Relaxed structures: Ba2IrGaN

In Ba2IrGaN, one Ba atom in 12 was replaced by Sr or Cs. All runs used one cell of 30 atoms, in which the atoms and the lattice relaxed.

Ba2IrGaN (P4/mmm), relaxed in r2SCAN+SOC:
{"group": "P4/mmm", "cell": {"a": 5.869, "c": 3.748}, "sites": [["Ba", "2e", 0, 0.5, 0.5], ["Ga", "1c", 0.5, 0.5, 0], ["Ir", "1a", 0, 0, 0], ["N", "1b", 0, 0, 0.5]]}

Sr substituting for Ba in Ba2IrGaN (P4/mmm), 1 in 12, relaxed in r2SCAN:
{"group": "Fmmm", "cell": {"a": 11.651, "b": 11.7, "c": 22.487}, "sites": [["Ba", "4a", 0, 0, 0], ["Ba", "8e", 0.25, 0.25, 0], ["Ba", "8i", 0, 0, 0.1647], ["Ba", "8i", 0, 0, 0.3326], ["Ba", "16j", 0.25, 0.25, 0.166], ["Ga", "8c", 0, 0.25, 0.25], ["Ga", "16m", 0, 0.2449, 0.4211], ["Ir", "8d", 0.25, 0, 0.25], ["Ir", "16n", 0.2444, 0, 0.4168], ["N", "8g", 0.2424, 0, 0.5], ["N", "16n", 0.2486, 0, 0.3334], ["Sr", "4b", 0, 0, 0.5]]}

Sr substituting for Ba in Ba2IrGaN (P4/mmm), 1 in 12, relaxed in PBEsol:
{"group": "Fmmm", "cell": {"a": 11.409, "b": 11.46, "c": 22.434}, "sites": [["Ba", "4a", 0, 0, 0], ["Ba", "8e", 0.25, 0.25, 0], ["Ba", "8i", 0, 0, 0.1647], ["Ba", "8i", 0, 0, 0.3321], ["Ba", "16j", 0.25, 0.25, 0.1662], ["Ga", "8c", 0, 0.25, 0.25], ["Ga", "16m", 0, 0.2444, 0.4193], ["Ir", "8d", 0.25, 0, 0.25], ["Ir", "16n", 0.2441, 0, 0.4168], ["N", "8g", 0.2423, 0, 0.5], ["N", "16n", 0.2487, 0, 0.3334], ["Sr", "4b", 0, 0, 0.5]]}

Sr substituting for Ba in Ba2IrGaN (P4/mmm), 1 in 12, relaxed in r2SCAN+SOC:
{"group": "Fmmm", "cell": {"a": 11.649, "b": 11.698, "c": 22.488}, "sites": [["Ba", "4a", 0, 0, 0], ["Ba", "8e", 0.25, 0.25, 0], ["Ba", "8i", 0, 0, 0.1647], ["Ba", "8i", 0, 0, 0.3326], ["Ba", "16j", 0.25, 0.25, 0.166], ["Ga", "8c", 0, 0.25, 0.25], ["Ga", "16m", 0, 0.2447, 0.4213], ["Ir", "8d", 0.25, 0, 0.25], ["Ir", "16n", 0.2443, 0, 0.4168], ["N", "8g", 0.2425, 0, 0.5], ["N", "16n", 0.2486, 0, 0.3334], ["Sr", "4b", 0, 0, 0.5]]}

Cs substituting for Ba in Ba2IrGaN (P4/mmm), 1 in 12, relaxed in r2SCAN:
{"group": "Fmmm", "cell": {"a": 11.765, "b": 11.893, "c": 22.435}, "sites": [["Ba", "4b", 0, 0, 0.5], ["Ba", "8e", 0.25, 0.25, 0], ["Ba", "8i", 0, 0, 0.1627], ["Ba", "8i", 0, 0, 0.3294], ["Ba", "16j", 0.25, 0.25, 0.1678], ["Cs", "4a", 0, 0, 0], ["Ga", "8d", 0.25, 0, 0.25], ["Ga", "16n", 0.2419, 0, 0.4107], ["Ir", "8c", 0, 0.25, 0.25], ["Ir", "16m", 0, 0.2397, 0.4166], ["N", "8h", 0, 0.2387, 0.5], ["N", "16m", 0, 0.2466, 0.3333]]}

Cs substituting for Ba in Ba2IrGaN (P4/mmm), 1 in 12, relaxed in PBEsol:
{"group": "Fmmm", "cell": {"a": 11.514, "b": 11.637, "c": 22.38}, "sites": [["Ba", "4b", 0, 0, 0.5], ["Ba", "8e", 0.25, 0.25, 0], ["Ba", "8i", 0, 0, 0.1623], ["Ba", "8i", 0, 0, 0.3295], ["Ba", "16j", 0.25, 0.25, 0.1676], ["Cs", "4a", 0, 0, 0], ["Ga", "8d", 0.25, 0, 0.25], ["Ga", "16n", 0.2412, 0, 0.4125], ["Ir", "8c", 0, 0.25, 0.25], ["Ir", "16m", 0, 0.2396, 0.4166], ["N", "8h", 0, 0.2389, 0.5], ["N", "16m", 0, 0.2468, 0.3333]]}

Cs substituting for Ba in Ba2IrGaN (P4/mmm), 1 in 12, relaxed in r2SCAN+SOC:
{"group": "Fmmm", "cell": {"a": 11.766, "b": 11.895, "c": 22.431}, "sites": [["Ba", "4b", 0, 0, 0.5], ["Ba", "8e", 0.25, 0.25, 0], ["Ba", "8i", 0, 0, 0.1626], ["Ba", "8i", 0, 0, 0.3294], ["Ba", "16j", 0.25, 0.25, 0.1678], ["Cs", "4a", 0, 0, 0], ["Ga", "8d", 0.25, 0, 0.25], ["Ga", "16n", 0.2417, 0, 0.4107], ["Ir", "8c", 0, 0.25, 0.25], ["Ir", "16m", 0, 0.2396, 0.4166], ["N", "8h", 0, 0.2387, 0.5], ["N", "16m", 0, 0.2466, 0.3333]]}
